Relaxed structures: Ga6P2AsSb3

A uniaxial stress strained Ga6P2AsSb3 along [0001]. Positive strain is tensile. Indices refer to the conventional cell of the ordered crystal (P3m1). The atoms and the rest of the lattice relaxed, so that the only stress is the imposed one.

Ga6P2AsSb3 (P3m1), relaxed in GAM (VASP):
{"group": "P3m1", "cell": {"a": 4.226, "c": 20.714}, "sites": [["As", "1a", 0, 0, 0.4733], ["Ga", "1a", 0, 0, 0.3525], ["Ga", "1a", 0, 0, 0.8111], ["Ga", "1b", "1/3", "2/3", 0.5127], ["Ga", "1b", "1/3", "2/3", 0.9919], ["Ga", "1c", "2/3", "1/3", 0.1725], ["Ga", "1c", "2/3", "1/3", 0.6613], ["P", "1b", "1/3", "2/3", 0.6278], ["P", "1c", "2/3", "1/3", 0.7774], ["Sb", "1a", 0, 0, 0.9433], ["Sb", "1b", "1/3", "2/3", 0.1232], ["Sb", "1c", "2/3", "1/3", 0.3031]]}

Ga6P2AsSb3 (P3m1), relaxed in r2SCAN+SOC (our DFT code):
{"group": "P3m1", "cell": {"a": 4.128, "c": 20.213}, "sites": [["As", "1a", 0, 0, 0.4721], ["Ga", "1a", 0, 0, 0.3513], ["Ga", "1a", 0, 0, 0.8128], ["Ga", "1b", "1/3", "2/3", 0.5106], ["Ga", "1b", "1/3", "2/3", 0.9928], ["Ga", "1c", "2/3", "1/3", 0.1721], ["Ga", "1c", "2/3", "1/3", 0.662], ["P", "1b", "1/3", "2/3", 0.6276], ["P", "1c", "2/3", "1/3", 0.7792], ["Sb", "1a", 0, 0, 0.9442], ["Sb", "1b", "1/3", "2/3", 0.1231], ["Sb", "1c", "2/3", "1/3", 0.3022]]}

Ga6P2AsSb3 (P3m1), +1.2% uniaxial strain along [0001], relaxed in r2SCAN (our DFT code):
{"group": "P3m1", "cell": {"a": 4.12, "c": 20.457}, "sites": [["As", "1a", 0, 0, 0.4718], ["Ga", "1a", 0, 0, 0.3517], ["Ga", "1a", 0, 0, 0.813], ["Ga", "1b", "1/3", "2/3", 0.5109], ["Ga", "1b", "1/3", "2/3", 0.9931], ["Ga", "1c", "2/3", "1/3", 0.1725], ["Ga", "1c", "2/3", "1/3", 0.6622], ["P", "1b", "1/3", "2/3", 0.6272], ["P", "1c", "2/3", "1/3", 0.7787], ["Sb", "1a", 0, 0, 0.944], ["Sb", "1b", "1/3", "2/3", 0.1229], ["Sb", "1c", "2/3", "1/3", 0.302]]}

Ga6P2AsSb3 (P3m1), +1.2% uniaxial strain along [0001], relaxed in PBEsol (our DFT code):
{"group": "P3m1", "cell": {"a": 4.106, "c": 20.412}, "sites": [["As", "1a", 0, 0, 0.4724], ["Ga", "1a", 0, 0, 0.3523], ["Ga", "1a", 0, 0, 0.8123], ["Ga", "1b", "1/3", "2/3", 0.5115], ["Ga", "1b", "1/3", "2/3", 0.9929], ["Ga", "1c", "2/3", "1/3", 0.1728], ["Ga", "1c", "2/3", "1/3", 0.6617], ["P", "1b", "1/3", "2/3", 0.6277], ["P", "1c", "2/3", "1/3", 0.7785], ["Sb", "1a", 0, 0, 0.9433], ["Sb", "1b", "1/3", "2/3", 0.1226], ["Sb", "1c", "2/3", "1/3", 0.302]]}

Ga6P2AsSb3 (P3m1), +1.2% uniaxial strain along [0001], relaxed in GAM (VASP):
{"group": "P3m1", "cell": {"a": 4.217, "c": 20.962}, "sites": [["As", "1a", 0, 0, 0.4734], ["Ga", "1a", 0, 0, 0.3529], ["Ga", "1a", 0, 0, 0.8111], ["Ga", "1b", "1/3", "2/3", 0.5139], ["Ga", "1b", "1/3", "2/3", 0.9913], ["Ga", "1c", "2/3", "1/3", 0.172], ["Ga", "1c", "2/3", "1/3", 0.6624], ["P", "1b", "1/3", "2/3", 0.6283], ["P", "1c", "2/3", "1/3", 0.7774], ["Sb", "1a", 0, 0, 0.9425], ["Sb", "1b", "1/3", "2/3", 0.1222], ["Sb", "1c", "2/3", "1/3", 0.3025]]}

Ga6P2AsSb3 (P3m1), +1.2% uniaxial strain along [0001], relaxed in r2SCAN+SOC (our DFT code):
{"group": "P3m1", "cell": {"a": 4.119, "c": 20.456}, "sites": [["As", "1a", 0, 0, 0.4717], ["Ga", "1a", 0, 0, 0.3516], ["Ga", "1a", 0, 0, 0.8131], ["Ga", "1b", "1/3", "2/3", 0.5108], ["Ga", "1b", "1/3", "2/3", 0.9932], ["Ga", "1c", "2/3", "1/3", 0.1725], ["Ga", "1c", "2/3", "1/3", 0.6623], ["P", "1b", "1/3", "2/3", 0.6272], ["P", "1c", "2/3", "1/3", 0.7788], ["Sb", "1a", 0, 0, 0.944], ["Sb", "1b", "1/3", "2/3", 0.1229], ["Sb", "1c", "2/3", "1/3", 0.302]]}

Ga6P2AsSb3 (P3m1), +2.4% uniaxial strain along [0001], relaxed in r2SCAN (our DFT code):
{"group": "P3m1", "cell": {"a": 4.112, "c": 20.699}, "sites": [["As", "1a", 0, 0, 0.4715], ["Ga", "1a", 0, 0, 0.3521], ["Ga", "1a", 0, 0, 0.8131], ["Ga", "1b", "1/3", "2/3", 0.5112], ["Ga", "1b", "1/3", "2/3", 0.9934], ["Ga", "1c", "2/3", "1/3", 0.1729], ["Ga", "1c", "2/3", "1/3", 0.6623], ["P", "1b", "1/3", "2/3", 0.6268], ["P", "1c", "2/3", "1/3", 0.7782], ["Sb", "1a", 0, 0, 0.9437], ["Sb", "1b", "1/3", "2/3", 0.1228], ["Sb", "1c", "2/3", "1/3", 0.3019]]}

Ga6P2AsSb3 (P3m1), +2.4% uniaxial strain along [0001], relaxed in PBEsol (our DFT code):
{"group": "P3m1", "cell": {"a": 4.097, "c": 20.654}, "sites": [["As", "1a", 0, 0, 0.4721], ["Ga", "1a", 0, 0, 0.3526], ["Ga", "1a", 0, 0, 0.8125], ["Ga", "1b", "1/3", "2/3", 0.5118], ["Ga", "1b", "1/3", "2/3", 0.9933], ["Ga", "1c", "2/3", "1/3", 0.1731], ["Ga", "1c", "2/3", "1/3", 0.6619], ["P", "1b", "1/3", "2/3", 0.6273], ["P", "1c", "2/3", "1/3", 0.7781], ["Sb", "1a", 0, 0, 0.9431], ["Sb", "1b", "1/3", "2/3", 0.1224], ["Sb", "1c", "2/3", "1/3", 0.3018]]}

Ga6P2AsSb3 (P3m1), +2.4% uniaxial strain along [0001], relaxed in GAM (VASP):
{"group": "P3m1", "cell": {"a": 4.21, "c": 21.211}, "sites": [["As", "1a", 0, 0, 0.4733], ["Ga", "1a", 0, 0, 0.3533], ["Ga", "1a", 0, 0, 0.811], ["Ga", "1b", "1/3", "2/3", 0.5141], ["Ga", "1b", "1/3", "2/3", 0.9915], ["Ga", "1c", "2/3", "1/3", 0.1723], ["Ga", "1c", "2/3", "1/3", 0.6626], ["P", "1b", "1/3", "2/3", 0.628], ["P", "1c", "2/3", "1/3", 0.777], ["Sb", "1a", 0, 0, 0.9423], ["Sb", "1b", "1/3", "2/3", 0.1221], ["Sb", "1c", "2/3", "1/3", 0.3026]]}

Ga6P2AsSb3 (P3m1), +2.4% uniaxial strain along [0001], relaxed in r2SCAN+SOC (our DFT code):
{"group": "P3m1", "cell": {"a": 4.111, "c": 20.698}, "sites": [["As", "1a", 0, 0, 0.4714], ["Ga", "1a", 0, 0, 0.3519], ["Ga", "1a", 0, 0, 0.8133], ["Ga", "1b", "1/3", "2/3", 0.5111], ["Ga", "1b", "1/3", "2/3", 0.9935], ["Ga", "1c", "2/3", "1/3", 0.1728], ["Ga", "1c", "2/3", "1/3", 0.6625], ["P", "1b", "1/3", "2/3", 0.6268], ["P", "1c", "2/3", "1/3", 0.7783], ["Sb", "1a", 0, 0, 0.9438], ["Sb", "1b", "1/3", "2/3", 0.1228], ["Sb", "1c", "2/3", "1/3", 0.3018]]}

Ga6P2AsSb3 (P3m1), +3.6% uniaxial strain along [0001], relaxed in r2SCAN (our DFT code):
{"group": "P3m1", "cell": {"a": 4.104, "c": 20.942}, "sites": [["As", "1a", 0, 0, 0.4713], ["Ga", "1a", 0, 0, 0.3524], ["Ga", "1a", 0, 0, 0.8133], ["Ga", "1b", "1/3", "2/3", 0.5114], ["Ga", "1b", "1/3", "2/3", 0.9937], ["Ga", "1c", "2/3", "1/3", 0.1732], ["Ga", "1c", "2/3", "1/3", 0.6624], ["P", "1b", "1/3", "2/3", 0.6265], ["P", "1c", "2/3", "1/3", 0.7778], ["Sb", "1a", 0, 0, 0.9436], ["Sb", "1b", "1/3", "2/3", 0.1227], ["Sb", "1c", "2/3", "1/3", 0.3018]]}

Ga6P2AsSb3 (P3m1), +3.6% uniaxial strain along [0001], relaxed in PBEsol (our DFT code):
{"group": "P3m1", "cell": {"a": 4.089, "c": 20.896}, "sites": [["As", "1a", 0, 0, 0.4718], ["Ga", "1a", 0, 0, 0.3529], ["Ga", "1a", 0, 0, 0.8126], ["Ga", "1b", "1/3", "2/3", 0.5121], ["Ga", "1b", "1/3", "2/3", 0.9935], ["Ga", "1c", "2/3", "1/3", 0.1735], ["Ga", "1c", "2/3", "1/3", 0.6621], ["P", "1b", "1/3", "2/3", 0.627], ["P", "1c", "2/3", "1/3", 0.7777], ["Sb", "1a", 0, 0, 0.9429], ["Sb", "1b", "1/3", "2/3", 0.1222], ["Sb", "1c", "2/3", "1/3", 0.3017]]}

Ga6P2AsSb3 (P3m1), +3.6% uniaxial strain along [0001], relaxed in GAM (VASP):
{"group": "P3m1", "cell": {"a": 4.204, "c": 21.459}, "sites": [["As", "1a", 0, 0, 0.4732], ["Ga", "1a", 0, 0, 0.3536], ["Ga", "1a", 0, 0, 0.8109], ["Ga", "1b", "1/3", "2/3", 0.5144], ["Ga", "1b", "1/3", "2/3", 0.9916], ["Ga", "1c", "2/3", "1/3", 0.1725], ["Ga", "1c", "2/3", "1/3", 0.6628], ["P", "1b", "1/3", "2/3", 0.6278], ["P", "1c", "2/3", "1/3", 0.7766], ["Sb", "1a", 0, 0, 0.9421], ["Sb", "1b", "1/3", "2/3", 0.1221], ["Sb", "1c", "2/3", "1/3", 0.3026]]}

Ga6P2AsSb3 (P3m1), +3.6% uniaxial strain along [0001], relaxed in r2SCAN+SOC (our DFT code):
{"group": "P3m1", "cell": {"a": 4.103, "c": 20.941}, "sites": [["As", "1a", 0, 0, 0.4712], ["Ga", "1a", 0, 0, 0.3522], ["Ga", "1a", 0, 0, 0.8135], ["Ga", "1b", "1/3", "2/3", 0.5113], ["Ga", "1b", "1/3", "2/3", 0.9938], ["Ga", "1c", "2/3", "1/3", 0.1732], ["Ga", "1c", "2/3", "1/3", 0.6626], ["P", "1b", "1/3", "2/3", 0.6264], ["P", "1c", "2/3", "1/3", 0.7779], ["Sb", "1a", 0, 0, 0.9436], ["Sb", "1b", "1/3", "2/3", 0.1227], ["Sb", "1c", "2/3", "1/3", 0.3017]]}

Ga6P2AsSb3 (P3m1), +3.6% uniaxial strain along [0001], other dimensions held, relaxed in r2SCAN (our DFT code):
{"group": "P3m1", "cell": {"a": 4.128, "c": 20.942}, "sites": [["As", "1a", 0, 0, 0.4714], ["Ga", "1a", 0, 0, 0.3522], ["Ga", "1a", 0, 0, 0.8132], ["Ga", "1b", "1/3", "2/3", 0.5114], ["Ga", "1b", "1/3", "2/3", 0.9935], ["Ga", "1c", "2/3", "1/3", 0.1731], ["Ga", "1c", "2/3", "1/3", 0.6622], ["P", "1b", "1/3", "2/3", 0.6265], ["P", "1c", "2/3", "1/3", 0.7779], ["Sb", "1a", 0, 0, 0.9438], ["Sb", "1b", "1/3", "2/3", 0.1229], ["Sb", "1c", "2/3", "1/3", 0.3019]]}

Ga6P2AsSb3 (P3m1), +3.6% uniaxial strain along [0001], other dimensions held, relaxed in PBEsol (our DFT code):
{"group": "P3m1", "cell": {"a": 4.115, "c": 20.896}, "sites": [["As", "1a", 0, 0, 0.4718], ["Ga", "1a", 0, 0, 0.3527], ["Ga", "1a", 0, 0, 0.8126], ["Ga", "1b", "1/3", "2/3", 0.5119], ["Ga", "1b", "1/3", "2/3", 0.9934], ["Ga", "1c", "2/3", "1/3", 0.1733], ["Ga", "1c", "2/3", "1/3", 0.662], ["P", "1b", "1/3", "2/3", 0.627], ["P", "1c", "2/3", "1/3", 0.7778], ["Sb", "1a", 0, 0, 0.9432], ["Sb", "1b", "1/3", "2/3", 0.1225], ["Sb", "1c", "2/3", "1/3", 0.3018]]}

Ga6P2AsSb3 (P3m1), +3.6% uniaxial strain along [0001], other dimensions held, relaxed in GAM (VASP):
{"group": "P3m1", "cell": {"a": 4.226, "c": 21.459}, "sites": [["As", "1a", 0, 0, 0.4732], ["Ga", "1a", 0, 0, 0.3534], ["Ga", "1a", 0, 0, 0.8109], ["Ga", "1b", "1/3", "2/3", 0.5141], ["Ga", "1b", "1/3", "2/3", 0.9916], ["Ga", "1c", "2/3", "1/3", 0.1724], ["Ga", "1c", "2/3", "1/3", 0.6627], ["P", "1b", "1/3", "2/3", 0.6277], ["P", "1c", "2/3", "1/3", 0.7767], ["Sb", "1a", 0, 0, 0.9424], ["Sb", "1b", "1/3", "2/3", 0.1223], ["Sb", "1c", "2/3", "1/3", 0.3026]]}

Ga6P2AsSb3 (P3m1), +3.6% uniaxial strain along [0001], other dimensions held, relaxed in r2SCAN+SOC (our DFT code):
{"group": "P3m1", "cell": {"a": 4.128, "c": 20.941}, "sites": [["As", "1a", 0, 0, 0.4712], ["Ga", "1a", 0, 0, 0.352], ["Ga", "1a", 0, 0, 0.8135], ["Ga", "1b", "1/3", "2/3", 0.5111], ["Ga", "1b", "1/3", "2/3", 0.9936], ["Ga", "1c", "2/3", "1/3", 0.173], ["Ga", "1c", "2/3", "1/3", 0.6625], ["P", "1b", "1/3", "2/3", 0.6264], ["P", "1c", "2/3", "1/3", 0.778], ["Sb", "1a", 0, 0, 0.9439], ["Sb", "1b", "1/3", "2/3", 0.1229], ["Sb", "1c", "2/3", "1/3", 0.3019]]}
